Relaxed structures: NiSi

In NiSi, one Si atom in 16 was replaced by As or Sb. All runs used one cell of 32 atoms, in which the atoms and the lattice relaxed.

As substituting for Si in NiSi (P213), 1 in 16, relaxed in PBEsol:
{"group": "R3", "cell": {"a": 12.651, "c": 7.835}, "sites": [["As", "3a", 0, 0, 0.5959], ["Ni", "3a", 0, 0, 0.9149], ["Ni", "9b", 0.0502, 0.7012, 0.7004], ["Ni", "9b", 0.052, 0.2056, 0.7037], ["Ni", "9b", 0.1396, 0.0162, 0.3566], ["Ni", "9b", 0.1509, 0.4501, 0.699], ["Ni", "9b", 0.1674, 0.8311, 0.232], ["Si", "9b", 0.0012, 0.5012, 0.5972], ["Si", "9b", 0.0189, 0.3838, 0.1357], ["Si", "9b", 0.0195, 0.8838, 0.1362], ["Si", "9b", 0.0336, 0.8133, 0.4643], ["Si", "9b", 0.1855, 0.7183, 0.4713]]}

Sb substituting for Si in NiSi (P213), 1 in 16, relaxed in PBEsol:
{"group": "R3", "cell": {"a": 12.717, "c": 7.902}, "sites": [["Ni", "3a", 0, 0, 0.9185], ["Ni", "9b", 0.0502, 0.7032, 0.7002], ["Ni", "9b", 0.0539, 0.2106, 0.7072], ["Ni", "9b", 0.1413, 0.0153, 0.3504], ["Ni", "9b", 0.1506, 0.4513, 0.6997], ["Ni", "9b", 0.1678, 0.8298, 0.2315], ["Sb", "3a", 0, 0, 0.5934], ["Si", "9b", 0.001, 0.5024, 0.5982], ["Si", "9b", 0.0195, 0.8819, 0.1347], ["Si", "9b", 0.0196, 0.3838, 0.1373], ["Si", "9b", 0.0355, 0.8117, 0.4611], ["Si", "9b", 0.1855, 0.7203, 0.4758]]}
